TlPbTeCl (R3m)

The starting structure is a calculated one from the Alexandria database (agm005191448).

VASP relaxed the cell in r2SCAN, with PBE PAW potentials (Cl, Te, Tl_d, Pb_d), a 450 eV cutoff, Gaussian smearing of 0.02 eV. That geometry also served for the hybrid HSE06 (VASP). A copy was also relaxed with PBEsol (VASP) and the machine-learned potential PET-OMAD-S.

Computing times, on virtual CPUs of a shared Intel Xeon server
Method | k-points | One run
r2SCAN (VASP) | 7×7×7 | 1.7 min on 1 CPU
PBEsol (VASP) | 7×7×7 | 41 s on 1 CPU
MGGAC (VASP) | 7×7×7 | 1.7 min on 1 CPU
rSCAN (VASP) | 7×7×7 | 2.9 min on 1 CPU
HSE06 (VASP) | 4×4×4 | 2.5 min on 4 CPUs
DSH (VASP) | 4×4×4 | 3.1 min on 4 CPUs
PET-OMAD-S | n/a | under 1 s on 1 CPU
One run is the wall time to compute the 4-atom cell from scratch, at fixed geometry with those k-points, plus any analysis of its bands, orbitals and charges, which differs between methods. One run of DSH (VASP) leaves out the run for its permittivity.

Spin-orbit coupling is left out of the properties listed below, though the crystal holds Pb, Te and Tl.

data_TlPbTeCl
_symmetry_space_group_name_H-M 'R3m'
_symmetry_Int_Tables_number 160
_cell_length_a 4.521
_cell_length_b 4.521
_cell_length_c 23.492
_cell_angle_alpha 90
_cell_angle_beta 90
_cell_angle_gamma 120
loop_
_atom_site_label
_atom_site_fract_x
_atom_site_fract_y
_atom_site_fract_z
Cl1 0 0 0.2438
Te1 0 0 0.426
Tl1 0 0 0.9981
Pb1 0 0 0.8328

Property | Method and value
Band gap (eV) | r2SCAN gives 1.25, HSE06 gives 1.39, PBEsol gives 0.67
Formation energy (eV/atom) | r2SCAN gives −0.792, PBEsol gives −0.619, PET-OMAD-S gives −0.626
Volume per atom (Å³) | r2SCAN gives 34.66, PBEsol gives 32.91, PET-OMAD-S gives 33.04
Bulk modulus (GPa) | PBEsol gives 29, PET-OMAD-S gives 28
Harmonic-mean electron mass (m_e) | r2SCAN gives 0.217, PBEsol gives 0.163
Harmonic-mean hole mass (m_e) | r2SCAN gives 0.40, PBEsol gives 0.26
Shear modulus (GPa) | PBEsol gives 10, PET-OMAD-S gives 9
Debye temperature from elasticity (K) | PBEsol gives 125, PET-OMAD-S gives 119

In r2SCAN the gap is direct.

At 0 K, r2SCAN finds no imaginary vibration at the zone centre.